Relaxed structures: BaSrZrTiO6

In BaSrZrTiO6, every Ti atom was replaced by Ru or Pb. Each began in the structure of BaSrZrTiO6, and the atoms and the lattice relaxed within its symmetry.

BaSrZrRuO6 (Pmmm), spin-polarized, relaxed in PBE (VASP):
{"group": "Pmmm", "cell": {"a": 4.109, "b": 5.769, "c": 5.803}, "sites": [["Ba", "1f", 0.5, 0.5, 0], ["O", "1b", 0.5, 0, 0], ["O", "1h", 0.5, 0.5, 0.5], ["O", "4u", 0, 0.241, 0.2484], ["Ru", "1a", 0, 0, 0], ["Sr", "1d", 0.5, 0, 0.5], ["Zr", "1g", 0, 0.5, 0.5]]}

BaSrZrPbO6 (Pmmm), unstable to distortion according to a learned potential, relaxed in PBE (VASP):
{"group": "Pmmm", "cell": {"a": 4.264, "b": 5.987, "c": 6.018}, "sites": [["Ba", "1f", 0.5, 0.5, 0], ["O", "1b", 0.5, 0, 0], ["O", "1h", 0.5, 0.5, 0.5], ["O", "4u", 0, 0.252, 0.2583], ["Pb", "1a", 0, 0, 0], ["Sr", "1d", 0.5, 0, 0.5], ["Zr", "1g", 0, 0.5, 0.5]]}

BaSrZrPbO6 (Pmmm), held on the lattice of BaSrZrTiO6, relaxed in PBE (VASP):
{"group": "Pmmm", "cell": {"a": 4.116, "b": 5.771, "c": 5.775}, "sites": [["Ba", "1f", 0.5, 0.5, 0], ["O", "1b", 0.5, 0, 0], ["O", "1h", 0.5, 0.5, 0.5], ["O", "4u", 0, 0.2419, 0.2501], ["Pb", "1g", 0, 0.5, 0.5], ["Sr", "1d", 0.5, 0, 0.5], ["Zr", "1a", 0, 0, 0]]}
